Relaxed structures: Ba2BiTaO6

The crystal structure of Ba2BiTaO6 was changed from Pmm2 to Fm-3m, C2/m or R-3. The composition was held, and the atoms and the lattice relaxed within each structure's symmetry.

Ba2BiTaO6 (Pmm2), relaxed in PBEsol (GPAW):
{"group": "Pmm2", "cell": {"a": 4.061, "b": 7.98, "c": 5.38}, "sites": [["Ba", "2g", 0, 0.2538, 0.8679], ["Bi", "1d", 0.5, 0.5, 0.4045], ["O", "1a", 0, 0, 0.4112], ["O", "1b", 0, 0.5, 0.5643], ["O", "1c", 0.5, 0, 0.0379], ["O", "1d", 0.5, 0.5, 0.996], ["O", "2h", 0.5, 0.2127, 0.5428], ["Ta", "1c", 0.5, 0, 0.3842]]}

Ba2BiTaO6 (Pmm2), relaxed in AM05 (VASP):
{"group": "Pmm2", "cell": {"a": 4.048, "b": 7.971, "c": 5.472}, "sites": [["Ba", "2g", 0, 0.255, 0.8603], ["Bi", "1d", 0.5, 0.5, 0.4018], ["O", "1a", 0, 0, 0.4155], ["O", "1b", 0, 0.5, 0.5684], ["O", "1c", 0.5, 0, 0.0451], ["O", "1d", 0.5, 0.5, 0.9987], ["O", "2h", 0.5, 0.213, 0.5424], ["Ta", "1c", 0.5, 0, 0.3849]]}

Ba2BiTaO6 (Fm-3m), unstable to distortion according to a learned potential, relaxed in PBEsol (GPAW):
{"group": "Fm-3m", "cell": {"a": 8.584}, "sites": [["Ba", "8c", 0.25, 0.25, 0.25], ["Bi", "4a", 0, 0, 0], ["O", "24e", 0, 0, 0.2686], ["Ta", "4b", 0, 0, 0.5]]}

Ba2BiTaO6 (Fm-3m), unstable to distortion according to a learned potential, relaxed in AM05 (VASP):
{"group": "Fm-3m", "cell": {"a": 8.589}, "sites": [["Ba", "8c", 0.25, 0.25, 0.25], ["Bi", "4a", 0, 0, 0], ["O", "24e", 0, 0, 0.269], ["Ta", "4b", 0, 0, 0.5]]}

Ba2BiTaO6 (C2/m), relaxed in PBEsol (GPAW):
{"group": "C2/m", "cell": {"a": 10.417, "b": 6.019, "c": 6.099, "beta": 125.23}, "sites": [["Ba", "4i", 0.2486, 0, 0.2426], ["Bi", "2c", 0, 0, 0.5], ["O", "4i", 0.229, 0.5, 0.2977], ["O", "8j", 0.0379, 0.2668, 0.8105], ["Ta", "2b", 0, 0.5, 0]]}

Ba2BiTaO6 (C2/m), relaxed in AM05 (VASP):
{"group": "C2/m", "cell": {"a": 10.41, "b": 6.025, "c": 6.092, "beta": 125.19}, "sites": [["Ba", "4i", 0.2486, 0, 0.2417], ["Bi", "2c", 0, 0, 0.5], ["O", "4i", 0.2284, 0.5, 0.2999], ["O", "8j", 0.0395, 0.2672, 0.8124], ["Ta", "2b", 0, 0.5, 0]]}

Ba2BiTaO6 (R-3), relaxed in PBEsol (GPAW):
{"group": "R-3", "cell": {"a": 6.084, "c": 14.625}, "sites": [["Ba", "6c", 0, 0, 0.2515], ["Bi", "3a", 0, 0, 0], ["O", "18f", 0.0301, 0.5724, 0.2451], ["Ta", "3b", 0, 0, 0.5]]}

Ba2BiTaO6 (R-3), relaxed in AM05 (VASP):
{"group": "R-3", "cell": {"a": 6.08, "c": 14.639}, "sites": [["Ba", "6c", 0, 0, 0.2518], ["Bi", "3a", 0, 0, 0], ["O", "18f", 0.0308, 0.5751, 0.2449], ["Ta", "3b", 0, 0, 0.5]]}
